Orthorhombic PdGa3 from first principles

PdGa3 was built from PdZn3 (Cmcm) by replacing Zn by Ga.

r2SCAN: meta-GGA DFT (our DFT code), gave the structure
PBEsol: plane-wave DFT (our DFT code), relaxed for itself
PET-OMat-S: machine-learned potential, relaxed for itself

Computing times, on virtual CPUs of a shared Intel Xeon server
Method | k-points | One run
r2SCAN (our DFT code) | 8×8×8 | 2.4 min on 1 CPU
PBEsol (our DFT code) | 8×8×8 | 97 s on 1 CPU
PET-OMat-S | n/a | under 1 s on 1 CPU
One run is the wall time to compute the 8-atom cell from scratch, at fixed geometry with those k-points, plus any analysis of its bands, orbitals and charges, which differs between methods.

The cell's proportions changed by 26% as it relaxed. The density of states is a broadened average over interpolated bands, and can be 20% or more from the value at the Fermi level itself.

Property | r2SCAN | PBEsol | PET-OMat-S
Formation energy (eV/atom) | −0.237 | −0.271 | −0.255
Volume per atom (Å³) | 17.22 | 16.48 | 17.93
Bulk modulus (GPa) | n/a | n/a | 52
Density of states at E_F (states/eV per atom) | 0.33 | 0.30 | n/a
Highest phonon at Γ (cm⁻¹) | n/a | 275 | 257

It has no band gap in r2SCAN. SG4 in the program VASP has no result, as it relaxes the crystal to another structure. The hybrid HSE06 in our DFT code has no result, as its relaxation didn't settle in 14 steps.

At 0 K, PBEsol finds an imaginary vibration in a supercell of 96 atoms, which may only come from too few k-points.

data_PdGa3
_symmetry_space_group_name_H-M 'Cmcm'
_symmetry_Int_Tables_number 63
_cell_length_a 5.056
_cell_length_b 12.124
_cell_length_c 4.494
_cell_angle_alpha 90
_cell_angle_beta 90
_cell_angle_gamma 90
loop_
_atom_site_label
_atom_site_fract_x
_atom_site_fract_y
_atom_site_fract_z
Ga1 0 0.4302 0.25
Ga2 0.2508 0.1595 0.25
Pd1 0 0.1471 0.75